Relaxed structures: ZrO2

A uniaxial stress strained ZrO2 along [010]. Positive strain is tensile. The atoms and the rest of the lattice relaxed, so that the only stress is the imposed one.

ZrO2 (P21/c), -1.2% uniaxial strain along [010], relaxed in r2SCAN:
{"group": "P2_1/c", "cell": {"a": 5.181, "b": 5.163, "c": 5.368, "beta": 99.63}, "sites": [["O", "4e", 0.0489, 0.7445, 0.5241], ["O", "4e", 0.4371, 0.1796, 0.645], ["Zr", "4e", 0.2246, 0.0419, 0.2903]]}

ZrO2 (P21/c), -1.2% uniaxial strain along [010], relaxed in PBEsol:
{"group": "P2_1/c", "cell": {"a": 5.156, "b": 5.149, "c": 5.331, "beta": 99.88}, "sites": [["O", "4e", 0.0502, 0.7438, 0.5217], ["O", "4e", 0.4351, 0.174, 0.6501], ["Zr", "4e", 0.2233, 0.0432, 0.2909]]}

ZrO2 (P21/c), -2.4% uniaxial strain along [010], relaxed in r2SCAN:
{"group": "P2_1/c", "cell": {"a": 5.202, "b": 5.1, "c": 5.396, "beta": 99.75}, "sites": [["O", "4e", 0.0472, 0.7462, 0.5259], ["O", "4e", 0.4426, 0.1913, 0.6355], ["Zr", "4e", 0.2257, 0.0414, 0.29]]}

ZrO2 (P21/c), -2.4% uniaxial strain along [010], relaxed in PBEsol:
{"group": "P2_1/c", "cell": {"a": 5.181, "b": 5.087, "c": 5.364, "beta": 100.1}, "sites": [["O", "4e", 0.0484, 0.7456, 0.5233], ["O", "4e", 0.4415, 0.1872, 0.6395], ["Zr", "4e", 0.2243, 0.043, 0.2908]]}

ZrO2 (P21/c), -3.6% uniaxial strain along [010], relaxed in r2SCAN:
{"group": "P2_1/c", "cell": {"a": 5.221, "b": 5.038, "c": 5.417, "beta": 99.84}, "sites": [["O", "4e", 0.0459, 0.7475, 0.5273], ["O", "4e", 0.4467, 0.2003, 0.6282], ["Zr", "4e", 0.2268, 0.0408, 0.2898]]}

ZrO2 (P21/c), -3.6% uniaxial strain along [010], relaxed in PBEsol:
{"group": "P2_1/c", "cell": {"a": 5.201, "b": 5.024, "c": 5.387, "beta": 100.24}, "sites": [["O", "4e", 0.0466, 0.7471, 0.5244], ["O", "4e", 0.4466, 0.198, 0.6309], ["Zr", "4e", 0.2255, 0.0426, 0.2906]]}

ZrO2 (P21/c), -3.6% uniaxial strain along [010], other dimensions held, relaxed in r2SCAN:
{"group": "P2_1/c", "cell": {"a": 5.154, "b": 5.038, "c": 5.331, "beta": 99.41}, "sites": [["O", "4e", 0.045, 0.7478, 0.5249], ["O", "4e", 0.4511, 0.2061, 0.6233], ["Zr", "4e", 0.2269, 0.04, 0.2882]]}

ZrO2 (P21/c), -3.6% uniaxial strain along [010], other dimensions held, relaxed in PBEsol:
{"group": "P2_1/c", "cell": {"a": 5.128, "b": 5.024, "c": 5.295, "beta": 99.61}, "sites": [["O", "4e", 0.0459, 0.7474, 0.5227], ["O", "4e", 0.4512, 0.2044, 0.6254], ["Zr", "4e", 0.2257, 0.0416, 0.2888]]}
